Crystal record: Ni5Pd3Ag2 (C2)

This crystal was modelled from Pd4Ag (Immm) by replacing 62.5% of the Pd by Ni in an ordered pattern.

How was it computed?
We optimised the atoms and lattice with plane-wave r2SCAN in our DFT code, keeping the symmetry. We then ran PBEsol+SOC (VASP) on the result. For comparison we relaxed it with PBEsol (our DFT code).

Computing times, on virtual CPUs of a shared AMD EPYC server
Method | k-points | One run
r2SCAN (our DFT code) | 7×7×7 | 3.8 min on 2 CPUs
PBEsol (our DFT code) | 7×7×7 | 2.6 min on 2 CPUs
PBEsol+SOC (VASP) | 7×7×7 | not given
r2SCAN+rVV10 (our DFT code) | 7×7×7 | 2.7 min on 2 CPUs
HSE06 (our DFT code) | 7×7×7 | 5.3 min on 16 CPUs
One run is the wall time to compute the 10-atom cell from scratch, at fixed geometry with those k-points, plus any analysis of its bands, orbitals and charges, which differs between methods.

r2SCAN tends to overstate a metal's moments. Bulk Ni5Pd3Ag2 was computed with parallel spins. At its relaxed geometry under PBEsol, the lower of two antiparallel starts ends about 15 meV per magnetic atom higher, and no other order was tried. That test may not hold for r2SCAN, which finds much larger moments.

What does the calculation predict?
Property | r2SCAN | PBEsol | PBEsol+SOC
Formation energy (eV/atom) | 0.143 | 0.147 | n/a
Spin moment per atom (μB) | 0.47 | 0.37 | 0.37
Volume per atom (Å³) | 13.43 | 12.99 | n/a
Bulk modulus (GPa) | n/a | 185 | n/a

It has no band gap in r2SCAN, and the states at the Fermi level are mainly Ni d. Local-orbital PBEsol in the program CP2K has no result, as it didn't converge within the allowed steps.

What is known of its stability?
At 0 K, r2SCAN finds no imaginary vibration at the zone centre. In r2SCAN it is unstable against its elements.

Where are the atoms?
The crystal is monoclinic (C2). Its primitive cell in POSCAR format:
Ni5Pd3Ag2
1.0
2.6882 3.6879 0
2.6863 -3.6866 0
-1.3441 -1.8439 -6.7788
Pd Ni Ag
3 5 2
Direct
0.3047 0.5 0.6094
0.1987 0 0.3973
0.701 0.5 0.4021
0.8008 0 0.6017
0.1056 0.5 0.2112
0.6076 0 0.2151
0.3911 0 0.7822
0.8924 0.5 0.7847
0.9961 0 0.9922
0.502 0.5 0.004